Magnetic moments of BaCuVF6 (P-31c)

The starting structure is that of LiSrAlF6 (P-31c), with Al replaced by V, Li replaced by Cu, and Sr replaced by Ba.

VASP relaxed the atoms and the lattice in PBE+U, with PBE PAW potentials (F, V_pv, Cu, Ba_sv_GW), a 520 eV cutoff, Gaussian smearing of 0.05 eV, U = 3.25 eV on V d and 5×5×2 k-points along the computed cell's own vectors. r2SCAN was run once at that geometry, with no U, from the same starting spins. The spins are collinear and spin–orbit coupling is left out, so no moment has an orbital part. An atom's moment is the part within a sphere round it, so the atoms' moments needn't add up to the cell's. In a test, such moments on V to Ni lay typically 0.2 to 0.4 μB from measured ordered moments. In a test, a search of spin orders like the one below ended with antiparallel spins for three in four known antiferromagnets, and with parallel ones for seven in eight ferromagnets.

Computing times, on virtual CPUs of a shared Intel Xeon server
Method | k-points | Work | Runs | Total CPU time
PBE+U (VASP) | 5×5×2 | 1 cell of 18 atoms, relaxed | 3 | 82 min
r2SCAN (VASP) | 5×5×2 | 1 cell of 18 atoms, fixed geometry | 1 | 1.8 h
A total includes any relaxation, mostly from another method's geometry, and further runs for band edges, spin states, other properties or references, whose cells and meshes can differ.

A machine-learned potential finds that the relaxed structure, once disturbed, distorts and gains about 15 meV per atom or more. The PBE+U formation energy is against the pure elements, each relaxed by the same method but with no U on V. It includes the fitted corrections of Wang et al. (2021) that the Materials Project uses: −0.462 eV for each F and −1.700 eV for each V. In a test on known compounds, such values lay typically 0.05 eV per atom from measured enthalpies, and over 0.18 in one case of ten. It doesn't show whether the crystal is stable against other compounds.

Net spin moment of the 18-atom cell: PBE+U gives 4.00 μB, r2SCAN gives 4.00 μB
Formation energy: PBE+U gives −3.088 eV/atom
Volume: PBE+U gives 16.78 Å³ per atom

In PBE+U the state given has parallel spins, and a gap at the computed k-points. Its spins started with sizes of 3 μB on V and 1 μB on Cu. The crystal was first relaxed from a start with parallel spins, and one other pattern of signs was then tried at that geometry. The first state is the one given. The other had antiparallel spins that cancel, and lay within 1 meV per atom of V of it, above or below. So small a difference leaves the true order open. The relaxation kept the symmetry of the atoms and their starting spins. Any distortions of under 0.02 Å were then averaged out.

The crystal is trigonal, P-31c (No. 163), with a = 5.633 Å, c = 10.994 Å. These and the sites are of the conventional cell, and the computed one has 18 atoms.

Element | Site | Position | Spin moment in PBE+U (μB) | Spin moment in r2SCAN (μB)
F | 12i | 0.3836, 0.0349, 0.1467 | 0.00 | 0.00
V | 2d | 2/3, 1/3, 1/4 | 1.98 | 2.00
Cu | 2c | 1/3, 2/3, 1/4 | −0.08 | −0.14
Ba | 2b | 0, 0, 0 | 0.00 | 0.00